Relaxed structures: Ba2EuReO6

Films of Ba2EuReO6 with (110) faces were cut to different thicknesses. Each has the bulk's composition, and bare surfaces. The in-plane lattice was held at the bulk's, and all atoms relaxed.

Ba2EuReO6 (Fm-3m), spin-polarized, not the ground state, relaxed in PBEsol:
{"group": "Fm-3m", "cell": {"a": 8.422}, "sites": [["Ba", "8c", 0.25, 0.25, 0.25], ["Eu", "4a", 0, 0, 0], ["O", "24e", 0, 0, 0.2711], ["Re", "4b", 0, 0, 0.5]]}

The (110) surface of Ba2EuReO6 (Fm-3m), 6.0 Å film, spin-polarized, not the ground state, relaxed in PBEsol:
20
Lattice="5.955 0 0 0 8.4217 0 0 0 18.7035" pbc="T T F"
O 1.51 0 6.95
O 4.445 0 6.95
Eu 2.978 4.211 7.643
Re 2.978 0 7.986
O 2.978 1.95 8.025
O 2.978 6.471 8.025
Ba 0 1.895 8.085
Ba 0 6.527 8.085
O 1.32 4.211 9.114
O 4.635 4.211 9.114
O 1.657 0 9.589
O 4.298 0 9.589
Ba 2.978 2.316 10.618
Ba 2.978 6.105 10.618
O 0 2.26 10.678
Re 0 4.211 10.718
O 0 6.161 10.678
Eu 0 0 11.06
O 1.468 4.211 11.753
O 4.487 4.211 11.753

The (110) surface of Ba2EuReO6 (Fm-3m), 8.9 Å film, spin-polarized, not the ground state, relaxed in PBEsol:
30
Lattice="5.955 0 0 0 8.4217 0 0 0 21.6813" pbc="T T F"
O 1.503 0 6.713
O 4.452 0 6.713
Re 2.978 0 7.75
O 2.978 1.933 7.858
Eu 2.978 4.211 7.936
O 2.978 6.489 7.858
Ba 0 1.855 7.985
Ba 0 6.567 7.985
O 1.66 0 9.285
O 4.295 0 9.285
O 1.357 4.211 9.417
O 4.598 4.211 9.417
Eu 0 0 10.841
Ba 2.978 2.009 10.841
O 0 2.275 10.841
Re 0 4.211 10.841
O 0 6.147 10.841
Ba 2.978 6.412 10.841
O 1.357 4.211 12.265
O 4.598 4.211 12.265
O 1.66 0 12.397
O 4.295 0 12.397
Ba 0 1.855 13.696
Eu 2.978 4.211 13.745
Ba 0 6.567 13.696
O 2.978 1.933 13.823
O 2.978 6.489 13.823
Re 2.978 0 13.932
O 1.503 0 14.968
O 4.452 0 14.968

The (110) surface of Ba2EuReO6 (Fm-3m), 11.9 Å film, spin-polarized, not the ground state, relaxed in PBEsol:
40
Lattice="5.955 0 0 0 8.4217 0 0 0 24.659" pbc="T T F"
O 1.513 0 6.8
O 4.442 0 6.8
Re 2.978 0 7.846
Eu 2.978 4.211 7.776
O 2.978 1.935 7.942
O 2.978 6.486 7.942
Ba 0 1.848 8.045
Ba 0 6.573 8.045
O 1.357 4.211 9.259
O 4.598 4.211 9.259
O 1.661 0 9.388
O 4.294 0 9.388
O 0 2.275 10.712
Re 0 4.211 10.69
O 0 6.147 10.712
Ba 2.978 2.063 10.757
Ba 2.978 6.359 10.757
Eu 0 0 11.016
O 1.371 4.211 12.041
O 4.584 4.211 12.041
O 1.606 0 12.618
O 4.349 0 12.618
Eu 2.978 4.211 13.643
O 2.978 1.936 13.947
Ba 0 2.148 13.902
Ba 0 6.274 13.902
O 2.978 6.485 13.947
Re 2.978 0 13.969
O 1.317 4.211 15.271
O 4.638 4.211 15.271
O 1.621 0 15.4
O 4.334 0 15.4
Ba 2.978 2.362 16.614
Ba 2.978 6.059 16.614
O 0 2.276 16.717
O 0 6.146 16.717
Re 0 4.211 16.813
Eu 0 0 16.883
O 1.464 4.211 17.859
O 4.491 4.211 17.859
